Relaxed structures: Ru5Rh

The amount of Ag in Ru5Rh was varied, by putting it in place of one Rh atom in cells of 48 and 24 atoms. In each cell the atoms and the lattice relaxed.

Ru5Rh (Pmm2), relaxed in PBE:
{"group": "Pmm2", "cell": {"a": 2.722, "b": 12.891, "c": 4.719}, "sites": [["Rh", "2h", 0.5, 0.1669, 0.8333], ["Ru", "1a", 0, 0, 0.6658], ["Ru", "1b", 0, 0.5, 0.3335], ["Ru", "1c", 0.5, 0, 0.1665], ["Ru", "1d", 0.5, 0.5, 0.8333], ["Ru", "2g", 0, 0.1663, 0.3349], ["Ru", "2g", 0, 0.3355, 0.6661], ["Ru", "2h", 0.5, 0.334, 0.1661]]}

Ag substituting for Rh in Ru5Rh (Pmm2), 12.5% Ag, relaxed in PBE:
48
Lattice="-5.4494 0.0002 -4.7234 5.4494 0.0002 -4.7234 0 -12.9309 0.0007" pbc="T T T"
Ru -0.004 -10.779 -7.872
Ru -0.003 -6.469 -7.884
Ru -0.017 -2.145 -7.893
Ru -2.725 -12.92 -6.303
Ru -0.007 -12.888 -6.313
Ru 2.732 -12.888 -6.313
Ru -2.726 -8.588 -6.3
Ru 0.002 -8.588 -6.3
Ru 2.722 -8.588 -6.3
Ru -2.724 -4.35 -6.299
Ru -0.014 -4.385 -6.311
Ru 2.739 -4.385 -6.311
Rh -4.087 -10.767 -5.507
Rh -1.368 -10.763 -5.508
Rh 1.362 -10.768 -5.512
Rh 4.093 -10.763 -5.508
Ru -4.087 -6.467 -5.507
Ru -1.368 -6.474 -5.508
Ru 1.362 -6.467 -5.512
Ru 4.093 -6.474 -5.508
Rh -4.087 -2.16 -5.513
Rh -1.407 -2.158 -5.509
Ag 1.362 -2.167 -5.507
Rh 4.132 -2.158 -5.509
Ru 1.362 -12.882 -3.923
Ru -4.087 -8.614 -3.929
Ru -1.361 -8.611 -3.934
Ru 1.362 -8.614 -3.932
Ru 4.086 -8.611 -3.934
Ru 1.362 -4.367 -3.918
Ru -4.087 -4.313 -3.921
Ru -1.356 -4.321 -3.936
Ru 4.08 -4.321 -3.936
Ru -4.087 -0.001 -3.932
Ru -1.355 0.001 -3.939
Ru 4.08 0.001 -3.939
Ru -2.722 -6.47 -3.161
Ru -2.708 -2.145 -3.17
Ru -2.721 -10.779 -3.149
Ru -0.005 -10.778 -3.141
Ru 2.729 -10.778 -3.141
Ru -0.004 -6.47 -3.148
Ru 2.729 -6.47 -3.148
Ru -0.023 -2.148 -3.117
Ru 2.747 -2.148 -3.117
Ru 0.001 -12.921 -1.58
Ru 0.002 -8.589 -1.576
Ru 0 -4.351 -1.576

Ag substituting for Rh in Ru5Rh (Pmm2), 25% Ag, relaxed in PBE:
24
Lattice="-5.4544 0 0 2.7272 -0.0008 4.7273 0 12.9647 -0.002" pbc="T T T"
Ru -1.364 0.058 0.794
Ru -4.091 4.333 0.792
Ru -1.364 4.329 0.781
Ru -4.091 8.648 0.787
Ru -1.364 8.578 0.8
Ru -4.091 12.948 0.782
Ru -2.735 2.159 1.581
Ru 0.007 2.159 1.581
Ru -2.733 6.474 1.571
Ru 0.005 6.474 1.571
Ru -2.723 10.815 1.578
Ru -0.005 10.815 1.578
Ru -2.723 0.048 3.136
Ru -0.004 0.048 3.136
Ru -2.718 8.565 3.143
Ru -0.009 8.565 3.143
Ru -2.735 4.352 3.151
Ru 0.008 4.352 3.151
Rh -1.364 2.173 3.948
Rh 1.364 2.175 3.938
Ru -1.364 6.47 3.947
Ru 1.364 6.472 3.939
Rh -1.364 10.801 3.938
Ag 1.364 10.793 3.939
